Computed properties of PtCoAl4 (I422)

This crystal was modelled from PtCuAl4 (I422; itself made from Al2Cu by substitution) by replacing Cu by Co.

We optimised the atoms and lattice with plane-wave PBE in VASP, keeping the symmetry. For comparison we relaxed it with the machine-learned potential PET-OMat-S.

Computing times, on virtual CPUs of a shared server
Method | k-points | One run
PBE (VASP) | 9×9×9 | 2.9 min on 1 CPU
PET-OMat-S | n/a | under 1 s on 1 CPU
One run is the wall time to compute the 6-atom cell from scratch, at fixed geometry with those k-points, plus any analysis of its bands, orbitals and charges, which differs between methods.

The density of states is a broadened average over interpolated bands, and can be 20% or more from the value at the Fermi level itself. The properties listed below are for a state with no moment on Co.

The crystal is tetragonal (I422). Its primitive cell in POSCAR format:
PtCoAl4
1.0
-2.9699 2.9699 2.6012
2.9699 -2.9699 2.6012
2.9699 2.9699 -2.6012
Al Co Pt
4 1 1
Direct
0.5773 0.4227 0.5
0.4227 0.9227 0.8453
0.0773 0.5773 0.1547
0.9227 0.0773 0.5
0 0 0
0.5 0.5 0

Method | Formation energy (eV/atom) | Volume per atom (Å³) | Bulk modulus (GPa) | Density of states at E_F (states/eV per atom)
PBE | −0.532 | 15.30 | n/a | 0.55
PET-OMat-S | −0.530 | 15.63 | 90 | n/a

It has no band gap in PBE.

At 0 K, PET-OMat-S finds no imaginary vibration in a supercell of 48 atoms.